Relaxed structures: MgSnP2

A uniaxial stress strained MgSnP2 along [110]. Positive strain is tensile. The atoms and the rest of the lattice relaxed, so that the only stress is the imposed one.

MgSnP2 (I-42d), relaxed in r2SCAN+D3(BJ)-ATM:
{"group": "I-42d", "cell": {"a": 5.877, "c": 11.453}, "sites": [["Mg", "4a", 0, 0, 0], ["P", "8d", 0.2468, 0.75, 0.625], ["Sn", "4b", 0, 0, 0.5]]}

MgSnP2 (I-42d), +1.2% uniaxial strain along [110], relaxed in r2SCAN:
{"group": "Fdd2", "cell": {"a": 8.344, "b": 8.444, "c": 11.414}, "sites": [["Mg", "8a", 0, 0, 0.2507], ["P", "16b", 0.0019, 0.2475, 0.8745], ["Sn", "8a", 0, 0, 0.7503]]}

MgSnP2 (I-42d), +1.2% uniaxial strain along [110], relaxed in PBEsol:
{"group": "Fdd2", "cell": {"a": 8.327, "b": 8.428, "c": 11.369}, "sites": [["Mg", "8a", 0, 0, 0.2508], ["P", "16b", 0.0015, 0.2477, 0.8744], ["Sn", "8a", 0, 0, 0.7503]]}

MgSnP2 (I-42d), +2.4% uniaxial strain along [110], relaxed in r2SCAN:
{"group": "Fdd2", "cell": {"a": 8.345, "b": 8.545, "c": 11.327}, "sites": [["Mg", "8a", 0, 0, 0.2514], ["P", "16b", 0.0019, 0.2469, 0.8739], ["Sn", "8a", 0, 0, 0.7507]]}

MgSnP2 (I-42d), +2.4% uniaxial strain along [110], relaxed in PBEsol:
{"group": "Fdd2", "cell": {"a": 8.327, "b": 8.527, "c": 11.278}, "sites": [["Mg", "8a", 0, 0, 0.2516], ["P", "16b", 0.0015, 0.2471, 0.8739], ["Sn", "8a", 0, 0, 0.7506]]}

MgSnP2 (I-42d), +3.6% uniaxial strain along [110], relaxed in r2SCAN:
{"group": "Fdd2", "cell": {"a": 8.347, "b": 8.645, "c": 11.237}, "sites": [["Mg", "8a", 0, 0, 0.2521], ["P", "16b", 0.0019, 0.2464, 0.8734], ["Sn", "8a", 0, 0, 0.7511]]}

MgSnP2 (I-42d), +3.6% uniaxial strain along [110], relaxed in PBEsol:
{"group": "Fdd2", "cell": {"a": 8.328, "b": 8.627, "c": 11.182}, "sites": [["Mg", "8a", 0, 0, 0.2524], ["P", "16b", 0.0015, 0.2465, 0.8733], ["Sn", "8a", 0, 0, 0.751]]}

MgSnP2 (I-42d), +3.6% uniaxial strain along [110], relaxed in r2SCAN+D3(BJ)-ATM:
{"group": "Fdd2", "cell": {"a": 8.315, "b": 8.611, "c": 11.185}, "sites": [["Mg", "8a", 0, 0, 0.2522], ["P", "16b", 0.0016, 0.2467, 0.8733], ["Sn", "8a", 0, 0, 0.7511]]}

MgSnP2 (I-42d), +3.6% uniaxial strain along [110], other dimensions held, relaxed in r2SCAN:
{"group": "Fdd2", "cell": {"a": 8.344, "b": 8.645, "c": 11.498}, "sites": [["Mg", "8a", 0, 0, 0.2518], ["P", "16b", 0.0021, 0.2462, 0.8735], ["Sn", "8a", 0, 0, 0.7511]]}

MgSnP2 (I-42d), +3.6% uniaxial strain along [110], other dimensions held, relaxed in PBEsol:
{"group": "Fdd2", "cell": {"a": 8.328, "b": 8.627, "c": 11.456}, "sites": [["Mg", "8a", 0, 0, 0.2521], ["P", "16b", 0.0017, 0.2463, 0.8735], ["Sn", "8a", 0, 0, 0.751]]}
